Relaxed structures: Sr2Pt6Si

A uniaxial stress strained Sr2Pt6Si along [100]. Positive strain is tensile. Indices refer to the conventional cell of the ordered crystal (C2/m). The atoms and the rest of the lattice relaxed, so that the only stress is the imposed one.

Sr2Pt6Si (C2/m), relaxed in r2SCAN:
{"group": "C2/m", "cell": {"a": 9.837, "b": 5.691, "c": 6.185, "beta": 104.78}, "sites": [["Pt", "4i", 0.1136, 0, 0.6925], ["Pt", "8j", 0.1369, 0.253, 0.3085], ["Si", "2a", 0, 0, 0], ["Sr", "4i", 0.141, 0.5, 0.8481]]}

Sr2Pt6Si (C2/m), relaxed in HSE06:
{"group": "C2/m", "cell": {"a": 9.853, "b": 5.699, "c": 6.15, "beta": 104.91}, "sites": [["Pt", "4i", 0.1136, 0, 0.6944], ["Pt", "8j", 0.1369, 0.252, 0.3066], ["Si", "2a", 0, 0, 0], ["Sr", "4i", 0.14, 0.5, 0.8448]]}

Sr2Pt6Si (C2/m), -1.5% uniaxial strain along [100], relaxed in r2SCAN:
{"group": "C2/m", "cell": {"a": 9.689, "b": 5.713, "c": 6.208, "beta": 104.3}, "sites": [["Pt", "4i", 0.1144, 0, 0.6927], ["Pt", "8j", 0.1364, 0.2526, 0.3096], ["Si", "2a", 0, 0, 0], ["Sr", "4i", 0.1417, 0.5, 0.8513]]}

Sr2Pt6Si (C2/m), -1.5% uniaxial strain along [100], relaxed in PBEsol:
{"group": "C2/m", "cell": {"a": 9.592, "b": 5.661, "c": 6.18, "beta": 104.08}, "sites": [["Pt", "4i", 0.1148, 0, 0.6906], ["Pt", "8j", 0.1362, 0.2538, 0.312], ["Si", "2a", 0, 0, 0], ["Sr", "4i", 0.1427, 0.5, 0.8538]]}

Sr2Pt6Si (C2/m), -1.5% uniaxial strain along [100], relaxed in HSE06:
{"group": "C2/m", "cell": {"a": 9.704, "b": 5.721, "c": 6.173, "beta": 104.47}, "sites": [["Pt", "4i", 0.1142, 0, 0.6945], ["Pt", "8j", 0.1363, 0.2517, 0.3078], ["Si", "2a", 0, 0, 0], ["Sr", "4i", 0.1408, 0.5, 0.8483]]}

Sr2Pt6Si (C2/m), +1.5% uniaxial strain along [100], relaxed in r2SCAN:
{"group": "C2/m", "cell": {"a": 9.984, "b": 5.673, "c": 6.16, "beta": 105.22}, "sites": [["Pt", "4i", 0.113, 0, 0.6923], ["Pt", "8j", 0.1374, 0.2533, 0.3074], ["Si", "2a", 0, 0, 0], ["Sr", "4i", 0.1401, 0.5, 0.8447]]}

Sr2Pt6Si (C2/m), +1.5% uniaxial strain along [100], relaxed in PBEsol:
{"group": "C2/m", "cell": {"a": 9.884, "b": 5.624, "c": 6.129, "beta": 105.02}, "sites": [["Pt", "4i", 0.1136, 0, 0.6904], ["Pt", "8j", 0.1373, 0.2542, 0.3096], ["Si", "2a", 0, 0, 0], ["Sr", "4i", 0.141, 0.5, 0.8468]]}

Sr2Pt6Si (C2/m), +1.5% uniaxial strain along [100], relaxed in HSE06:
{"group": "C2/m", "cell": {"a": 10.0, "b": 5.683, "c": 6.124, "beta": 105.35}, "sites": [["Pt", "4i", 0.1129, 0, 0.6944], ["Pt", "8j", 0.1374, 0.2523, 0.3054], ["Si", "2a", 0, 0, 0], ["Sr", "4i", 0.1391, 0.5, 0.8411]]}

Sr2Pt6Si (C2/m), +3% uniaxial strain along [100], relaxed in r2SCAN:
{"group": "C2/m", "cell": {"a": 10.132, "b": 5.659, "c": 6.133, "beta": 105.64}, "sites": [["Pt", "4i", 0.1124, 0, 0.6922], ["Pt", "8j", 0.138, 0.2536, 0.3063], ["Si", "2a", 0, 0, 0], ["Sr", "4i", 0.1392, 0.5, 0.8411]]}

Sr2Pt6Si (C2/m), +3% uniaxial strain along [100], relaxed in PBEsol:
{"group": "C2/m", "cell": {"a": 10.03, "b": 5.612, "c": 6.101, "beta": 105.47}, "sites": [["Pt", "4i", 0.1131, 0, 0.6903], ["Pt", "8j", 0.138, 0.2545, 0.3083], ["Si", "2a", 0, 0, 0], ["Sr", "4i", 0.1399, 0.5, 0.8429]]}

Sr2Pt6Si (C2/m), +3% uniaxial strain along [100], relaxed in HSE06:
{"group": "C2/m", "cell": {"a": 10.148, "b": 5.672, "c": 6.094, "beta": 105.79}, "sites": [["Pt", "4i", 0.1123, 0, 0.6943], ["Pt", "8j", 0.138, 0.2525, 0.3042], ["Si", "2a", 0, 0, 0], ["Sr", "4i", 0.138, 0.5, 0.8371]]}

Sr2Pt6Si (C2/m), +3% uniaxial strain along [100], other dimensions held, relaxed in r2SCAN:
{"group": "C2/m", "cell": {"a": 10.132, "b": 5.691, "c": 6.198, "beta": 105.2}, "sites": [["Pt", "4i", 0.1118, 0, 0.6917], ["Pt", "8j", 0.138, 0.2527, 0.3067], ["Si", "2a", 0, 0, 0], ["Sr", "4i", 0.1395, 0.5, 0.8437]]}

Sr2Pt6Si (C2/m), +3% uniaxial strain along [100], other dimensions held, relaxed in PBEsol:
{"group": "C2/m", "cell": {"a": 10.03, "b": 5.64, "c": 6.168, "beta": 104.98}, "sites": [["Pt", "4i", 0.1123, 0, 0.6894], ["Pt", "8j", 0.1381, 0.2536, 0.3091], ["Si", "2a", 0, 0, 0], ["Sr", "4i", 0.1401, 0.5, 0.8458]]}

Sr2Pt6Si (C2/m), +3% uniaxial strain along [100], other dimensions held, relaxed in HSE06:
{"group": "C2/m", "cell": {"a": 10.148, "b": 5.698, "c": 6.163, "beta": 105.34}, "sites": [["Pt", "4i", 0.1115, 0, 0.6938], ["Pt", "8j", 0.1379, 0.2515, 0.3047], ["Si", "2a", 0, 0, 0], ["Sr", "4i", 0.1384, 0.5, 0.8402]]}
